Relaxed structures: SnSSe

In SnSSe, every Sn atom was replaced by Ge or Hf. Each began in the structure of SnSSe, and the atoms and the lattice relaxed within its symmetry.

GeSSe (P2/m), held on the lattice of SnSSe, relaxed in PBE+D3(BJ):
{"group": "P2/m", "cell": {"a": 5.93, "b": 3.758, "c": 6.492, "beta": 90.63}, "sites": [["Ge", "1a", 0, 0, 0], ["Ge", "1f", 0, 0.5, 0.5], ["S", "2m", 0.2208, 0, 0.6705], ["Se", "2n", 0.2507, 0.5, 0.1685]]}
